Crystal record: Mg2SnZnSe4 (C2/m)

The starting structure is that of MgZnO2 (R-3m), with O replaced by Se and half of the Zn replaced by Sn in one ordered arrangement.

r2SCAN: meta-GGA DFT (VASP), gave the structure
G0W0@r2SCAN: many-body GW (VASP), at the r2SCAN geometry
PBEsol: plane-wave DFT (VASP), relaxed for itself

Computing times, on virtual CPUs of a shared Intel Xeon server
Method | k-points | One run
r2SCAN (VASP) | 6×6×4 | not given
r2SCAN (GPAW) | 6×6×4 | 7.4 min on 6 CPUs
PBEsol (VASP) | 6×6×4 | not given
TPSS (VASP) | 6×6×4 | not given
MS1 (VASP) | 6×6×4 | not given
r2SCANh (VASP) | 4×4×2 | not given
HSE06 (VASP) | 4×4×2 | not given
G0W0@r2SCAN (VASP) | 4×4×2 | not given
evGW0@r2SCAN (VASP) | 4×4×2 | not given
One run is the wall time to compute the 8-atom cell from scratch, at fixed geometry with those k-points, plus any analysis of its bands, orbitals and charges, which differs between methods.

A machine-learned potential finds that this structure, once disturbed, distorts and gains at least 12 meV per atom. The G0W0@r2SCAN k-mesh misses a band edge, which was reached by a step of 0.19 eV along the r2SCAN bands.

The crystal is monoclinic (C2/m). Its primitive cell in JSON:
{"lattice_angstrom": [[6.5699, -1.9717, 0.0036], [6.5699, 1.9717, 0.0036], [-1.2019, 0.0, 6.7471]], "species": ["Mg", "Mg", "Zn", "Se", "Se", "Se", "Se", "Sn"], "fractional": [[0.7564, 0.7564, 0.7494], [0.2436, 0.2436, 0.2506], [0.0, 0.0, 0.5], [0.3751, 0.3751, 0.6044], [0.6249, 0.6249, 0.3956], [0.8637, 0.8637, 0.1396], [0.1363, 0.1363, 0.8604], [0.5, 0.5, 0.0]]}

Method | Band gap (eV) | Formation energy (eV/atom) | Volume per atom (Å³)
r2SCAN | 0.20 | −0.899 | 21.85
G0W0@r2SCAN | 0.63 | n/a | n/a
PBEsol | 0.00 | −0.790 | 21.41

The self-consistent evGW0@r2SCAN in the program VASP gives a band gap of 0.65 eV.

At 0 K, the machine-learned potential PET-OMat-S+D3(BJ) finds no imaginary vibration in a supercell of 64 atoms.